Trigonal Mn3S2Te from first principles

Mn3S2Te was modelled from Cd3S2Te (P3m1; itself made from CdS by substitution) by replacing Cd by Mn.

The geometry is from PBE (our DFT code, 420 eV cutoff) under symmetry constraints. Single-point runs followed with r2SCAN (our DFT code) and optB86b-vdW (VASP). Values from the machine-learned potential SevenNet-0 follow a separate relaxation.

Computing times, on virtual CPUs of a shared Intel Xeon (Granite Rapids) server
Method | k-points | One run
PBE (our DFT code) | 11×11×4 | 3.7 min on 2 CPUs
optB86b-vdW (VASP) | 11×11×4 | not given
r2SCAN (our DFT code) | 11×11×4 | 4.5 min on 2 CPUs
HSE06 (our DFT code) | 6×6×2 | 91 s on 4 CPUs
SevenNet-0 | n/a | under 1 s on 1 CPU
One run is the wall time to compute the 6-atom cell from scratch, at fixed geometry with those k-points, plus any analysis of its bands, orbitals and charges, which differs between methods.

The density of states is a broadened average over interpolated bands, and can be 20% or more from the value at the Fermi level itself. The formation energy's elemental references include antiferromagnetic fcc Mn and the S8 molecule. Bulk Mn3S2Te was computed with parallel spins. At its relaxed geometry under PBE, the lower of two antiparallel starts ends about 245 meV per magnetic atom lower, so the moment, gap and stability given are not the ground state's.

The crystal is trigonal (P3m1). Its primitive cell in fractional coordinates:
a, b, c = 4.095, 4.095, 10.309 Å; α, β, γ = 90°, 90°, 120°
S 0 0 0.2646
S 0.6667 0.3333 0.5719
Mn 0 0 0.0329
Mn 0.6667 0.3333 0.3342
Mn 0.3333 0.6667 0.6378
Te 0.3333 0.6667 0.9086

Formation energy (eV/atom): PBE gives −0.314, SevenNet-0 gives −0.356
Spin moment per atom (μB): PBE gives 2.43, r2SCAN gives 2.49, optB86b-vdW gives 2.41
Volume per atom (Å³): PBE gives 24.96, SevenNet-0 gives 25.28
Bulk modulus (GPa): SevenNet-0 gives 55
Density of states at E_F (states/eV per atom): PBE gives 0.46, r2SCAN gives 0.16, optB86b-vdW gives 0.53

It has no band gap in PBE, and the states at the Fermi level are mainly Mn d.

At 0 K, SevenNet-0 finds no imaginary vibration in a supercell of 24 atoms.